Relaxed structures: FeBiO4

In FeBiO4 at 6 GPa, every Bi atom was replaced by P, As or Sb. Each began in the structure of FeBiO4, and the atoms and the lattice relaxed at 6 GPa within its symmetry.

FeBiO4 (I41/a), at 6 GPa, spin-polarized, relaxed in r2SCAN+rVV10:
{"group": "I4_1/a", "origin": 2, "cell": {"a": 5.041, "c": 10.878}, "sites": [["Bi", "4b", 0, 0.25, 0.625], ["Fe", "4a", 0, 0.25, 0.125], ["O", "16f", 0.1603, 0.0169, 0.803]]}

FePO4 (I41/a), at 6 GPa, spin-polarized, relaxed in r2SCAN:
{"group": "I4_1/a", "origin": 2, "cell": {"a": 4.453, "c": 10.787}, "sites": [["Fe", "4a", 0, 0.25, 0.125], ["O", "16f", 0.1625, 0.0027, 0.3029], ["P", "4b", 0, 0.25, 0.625]]}

FePO4 (I41/a), at 6 GPa, spin-polarized, relaxed in PBEsol:
{"group": "I4_1/a", "origin": 2, "cell": {"a": 4.46, "c": 10.678}, "sites": [["Fe", "4a", 0, 0.25, 0.125], ["O", "16f", 0.1628, 0.0039, 0.3017], ["P", "4b", 0, 0.25, 0.625]]}

FePO4 (I41/a), at 6 GPa, spin-polarized, relaxed in r2SCAN+rVV10:
{"group": "I4_1/a", "origin": 2, "cell": {"a": 4.455, "c": 10.652}, "sites": [["Fe", "4a", 0, 0.25, 0.125], ["O", "16f", 0.1607, 0.0035, 0.3019], ["P", "4b", 0, 0.25, 0.625]]}

FeAsO4 (I41/a), at 6 GPa, spin-polarized, relaxed in r2SCAN:
{"group": "I4_1/a", "origin": 2, "cell": {"a": 4.637, "c": 10.636}, "sites": [["As", "4b", 0, 0.25, 0.625], ["Fe", "4a", 0, 0.25, 0.125], ["O", "16f", 0.1822, 0.0128, 0.2964]]}

FeAsO4 (I41/a), at 6 GPa, spin-polarized, relaxed in PBEsol:
{"group": "I4_1/a", "origin": 2, "cell": {"a": 4.642, "c": 10.543}, "sites": [["As", "4b", 0, 0.25, 0.625], ["Fe", "4a", 0, 0.25, 0.125], ["O", "16f", 0.1854, 0.013, 0.2945]]}

FeAsO4 (I41/a), at 6 GPa, spin-polarized, relaxed in r2SCAN+rVV10:
{"group": "I4_1/a", "origin": 2, "cell": {"a": 4.632, "c": 10.552}, "sites": [["As", "4b", 0, 0.25, 0.625], ["Fe", "4a", 0, 0.25, 0.125], ["O", "16f", 0.1814, 0.0132, 0.2956]]}

FeSbO4 (I41/a), at 6 GPa, spin-polarized, relaxed in r2SCAN:
{"group": "I4_1/a", "origin": 2, "cell": {"a": 4.848, "c": 10.504}, "sites": [["Fe", "4a", 0, 0.25, 0.125], ["O", "16f", 0.2337, 0.0116, 0.7908], ["Sb", "4b", 0, 0.25, 0.625]]}

FeSbO4 (I41/a), at 6 GPa, spin-polarized, relaxed in PBEsol:
{"group": "I4_1/a", "origin": 2, "cell": {"a": 4.868, "c": 10.336}, "sites": [["Fe", "4a", 0, 0.25, 0.125], ["O", "16f", 0.2148, 0.0186, 0.7899], ["Sb", "4b", 0, 0.25, 0.625]]}

FeSbO4 (I41/a), at 6 GPa, spin-polarized, relaxed in r2SCAN+rVV10:
{"group": "I4_1/a", "origin": 2, "cell": {"a": 4.84, "c": 10.434}, "sites": [["Fe", "4a", 0, 0.25, 0.125], ["O", "16f", 0.2329, 0.0117, 0.79], ["Sb", "4b", 0, 0.25, 0.625]]}
